Relaxed structures: HgSb2S4

In HgSb2S4, a fraction x of the Hg atoms was replaced by Cd. Every composition used one cell of 14 atoms with 2 of these sites, and the atoms and the lattice relaxed.

HgSb2S4 (C2/m), relaxed in r2SCAN+D3(BJ) (our DFT code):
{"group": "C2/m", "cell": {"a": 14.54, "b": 3.936, "c": 13.713, "beta": 117.1}, "sites": [["Hg", "2a", 0, 0, 0], ["Hg", "2c", 0, 0, 0.5], ["S", "4i", 0.0116, 0, 0.8335], ["S", "4i", 0.1377, 0.5, 0.4349], ["S", "4i", 0.1546, 0, 0.6643], ["S", "4i", 0.1933, 0.5, 0.0645], ["Sb", "4i", 0.1537, 0.5, 0.8694], ["Sb", "4i", 0.2314, 0, 0.37]]}

HgSb2S4 (C2/m), relaxed in rVV10 (our DFT code):
{"group": "C2/m", "cell": {"a": 14.603, "b": 4.021, "c": 13.974, "beta": 118.16}, "sites": [["Hg", "2a", 0, 0, 0], ["Hg", "2c", 0, 0, 0.5], ["S", "4i", 0.006, 0, 0.8303], ["S", "4i", 0.1333, 0.5, 0.432], ["S", "4i", 0.158, 0, 0.669], ["S", "4i", 0.1929, 0.5, 0.064], ["Sb", "4i", 0.1521, 0.5, 0.8668], ["Sb", "4i", 0.2275, 0, 0.3695]]}

HgSb2S4 (C2/m), relaxed in BEEF-vdW (VASP):
{"group": "C2/m", "cell": {"a": 15.02, "b": 4.025, "c": 14.335, "beta": 118.07}, "sites": [["Hg", "2a", 0, 0, 0], ["Hg", "2c", 0, 0, 0.5], ["S", "4i", 0.0124, 0, 0.8386], ["S", "4i", 0.1386, 0.5, 0.4341], ["S", "4i", 0.1572, 0, 0.6606], ["S", "4i", 0.1974, 0.5, 0.0646], ["Sb", "4i", 0.1528, 0.5, 0.8745], ["Sb", "4i", 0.2336, 0, 0.3758]]}

HgSb2S4 (C2/m), relaxed in r2SCAN+rVV10 (our DFT code):
{"group": "C2/m", "cell": {"a": 14.537, "b": 3.938, "c": 13.708, "beta": 116.99}, "sites": [["Hg", "2a", 0, 0, 0], ["Hg", "2c", 0, 0, 0.5], ["S", "4i", 0.0115, 0, 0.8333], ["S", "4i", 0.1376, 0.5, 0.435], ["S", "4i", 0.1543, 0, 0.6645], ["S", "4i", 0.1929, 0.5, 0.0646], ["Sb", "4i", 0.1538, 0.5, 0.8693], ["Sb", "4i", 0.2315, 0, 0.3698]]}

HgSb2S4 (C2/m), relaxed in HSE06+D3(BJ) (our DFT code):
{"group": "C2/m", "cell": {"a": 14.274, "b": 3.887, "c": 13.402, "beta": 117.13}, "sites": [["Hg", "2a", 0, 0, 0], ["Hg", "2c", 0, 0, 0.5], ["S", "4i", 0.0104, 0, 0.8294], ["S", "4i", 0.1366, 0.5, 0.435], ["S", "4i", 0.1564, 0, 0.6679], ["S", "4i", 0.1915, 0.5, 0.064], ["Sb", "4i", 0.1536, 0.5, 0.8657], ["Sb", "4i", 0.2283, 0, 0.3666]]}

HgSb2S4 (C2/m), relaxed in vdW-DF-C09 (SIESTA):
{"group": "C2/m", "cell": {"a": 13.84, "b": 3.953, "c": 13.797, "beta": 117.52}, "sites": [["Hg", "2a", 0, 0, 0], ["Hg", "2c", 0, 0, 0.5], ["S", "4i", 0.0024, 0, 0.8251], ["S", "4i", 0.1239, 0.5, 0.4326], ["S", "4i", 0.1608, 0, 0.6759], ["S", "4i", 0.1833, 0.5, 0.0591], ["Sb", "4i", 0.1537, 0.5, 0.8609], ["Sb", "4i", 0.2222, 0, 0.3671]]}

CdHgSb4S8 (C2/m), relaxed in rVV10 (our DFT code):
{"group": "C2/m", "cell": {"a": 13.972, "b": 4.014, "c": 14.265, "beta": 117.43}, "sites": [["Cd", "2a", 0, 0, 0], ["Hg", "2c", 0, 0, 0.5], ["S", "4i", 0.0038, 0, 0.8239], ["S", "4i", 0.1283, 0.5, 0.4348], ["S", "4i", 0.1592, 0, 0.6708], ["S", "4i", 0.1733, 0.5, 0.0522], ["Sb", "4i", 0.1478, 0.5, 0.8645], ["Sb", "4i", 0.2263, 0, 0.3721]]}

CdHgSb4S8 (C2/m), relaxed in BEEF-vdW (VASP):
{"group": "C2/m", "cell": {"a": 14.169, "b": 4.005, "c": 14.693, "beta": 116.47}, "sites": [["Cd", "2a", 0, 0, 0], ["Hg", "2c", 0, 0, 0.5], ["S", "4i", 0.0084, 0, 0.8293], ["S", "4i", 0.1339, 0.5, 0.4401], ["S", "4i", 0.1568, 0, 0.662], ["S", "4i", 0.171, 0.5, 0.0494], ["Sb", "4i", 0.1469, 0.5, 0.8718], ["Sb", "4i", 0.2323, 0, 0.3779]]}

CdHgSb4S8 (C2/m), relaxed in r2SCAN+rVV10 (our DFT code):
{"group": "C2/m", "cell": {"a": 13.827, "b": 3.921, "c": 14.123, "beta": 115.94}, "sites": [["Cd", "2a", 0, 0, 0], ["Hg", "2c", 0, 0, 0.5], ["S", "4i", 0.008, 0, 0.8242], ["S", "4i", 0.1328, 0.5, 0.4397], ["S", "4i", 0.1546, 0, 0.6653], ["S", "4i", 0.1687, 0.5, 0.0497], ["Sb", "4i", 0.1484, 0.5, 0.867], ["Sb", "4i", 0.2305, 0, 0.3731]]}

CdHgSb4S8 (C2/m), relaxed in HSE06+D3(BJ) (our DFT code):
{"group": "C2/m", "cell": {"a": 13.657, "b": 3.871, "c": 13.747, "beta": 116.25}, "sites": [["Cd", "2a", 0, 0, 0], ["Hg", "2c", 0, 0, 0.5], ["S", "4i", 0.0079, 0, 0.8211], ["S", "4i", 0.1321, 0.5, 0.4387], ["S", "4i", 0.1569, 0, 0.6691], ["S", "4i", 0.1703, 0.5, 0.0509], ["Sb", "4i", 0.1493, 0.5, 0.8635], ["Sb", "4i", 0.2278, 0, 0.3698]]}

CdHgSb4S8 (C2/m), relaxed in vdW-DF-C09 (SIESTA):
{"group": "C2/m", "cell": {"a": 13.333, "b": 3.947, "c": 14.147, "beta": 117.67}, "sites": [["Cd", "2a", 0, 0, 0], ["Hg", "2c", 0, 0, 0.5], ["S", "4i", 0.0017, 0, 0.1788], ["S", "4i", 0.1165, 0.5, 0.4324], ["S", "4i", 0.1656, 0, 0.6787], ["S", "4i", 0.171, 0.5, 0.0493], ["Sb", "4i", 0.1499, 0.5, 0.8583], ["Sb", "4i", 0.2207, 0, 0.3706]]}

CdSb2S4 (C2/m), relaxed in rVV10 (our DFT code):
{"group": "C2/m", "cell": {"a": 13.282, "b": 3.959, "c": 14.867, "beta": 115.75}, "sites": [["Cd", "2a", 0, 0, 0], ["Cd", "2c", 0, 0, 0.5], ["S", "4i", 0.0002, 0, 0.1756], ["S", "4i", 0.1139, 0.5, 0.4516], ["S", "4i", 0.1657, 0.5, 0.0423], ["S", "4i", 0.1778, 0, 0.6819], ["Sb", "4i", 0.1486, 0.5, 0.8655], ["Sb", "4i", 0.2251, 0, 0.3711]]}

CdSb2S4 (C2/m), relaxed in r2SCAN+rVV10 (our DFT code):
{"group": "C2/m", "cell": {"a": 13.057, "b": 3.872, "c": 14.98, "beta": 114.71}, "sites": [["Cd", "2a", 0, 0, 0], ["Cd", "2c", 0, 0, 0.5], ["S", "4i", 0.0019, 0, 0.8276], ["S", "4i", 0.1178, 0.5, 0.4573], ["S", "4i", 0.1635, 0.5, 0.0395], ["S", "4i", 0.1732, 0, 0.6783], ["Sb", "4i", 0.1489, 0.5, 0.8688], ["Sb", "4i", 0.2291, 0, 0.3726]]}

CdSb2S4 (C2/m), relaxed in HSE06+D3(BJ) (our DFT code):
{"group": "C2/m", "cell": {"a": 12.908, "b": 3.832, "c": 14.489, "beta": 115.12}, "sites": [["Cd", "2a", 0, 0, 0], ["Cd", "2c", 0, 0, 0.5], ["S", "4i", 0.0018, 0, 0.8238], ["S", "4i", 0.1163, 0.5, 0.4538], ["S", "4i", 0.1654, 0.5, 0.0408], ["S", "4i", 0.1763, 0, 0.6827], ["Sb", "4i", 0.1498, 0.5, 0.8648], ["Sb", "4i", 0.2265, 0, 0.3704]]}

CdSb2S4 (C2/m), relaxed in vdW-DF-C09 (SIESTA):
{"group": "C2/m", "cell": {"a": 12.939, "b": 3.917, "c": 14.447, "beta": 116.47}, "sites": [["Cd", "2a", 0, 0, 0], ["Cd", "2c", 0, 0, 0.5], ["S", "4i", 0.0039, 0, 0.1781], ["S", "4i", 0.1076, 0.5, 0.443], ["S", "4i", 0.1677, 0.5, 0.0438], ["S", "4i", 0.1795, 0, 0.6854], ["Sb", "4i", 0.1512, 0.5, 0.8592], ["Sb", "4i", 0.2188, 0, 0.3701]]}
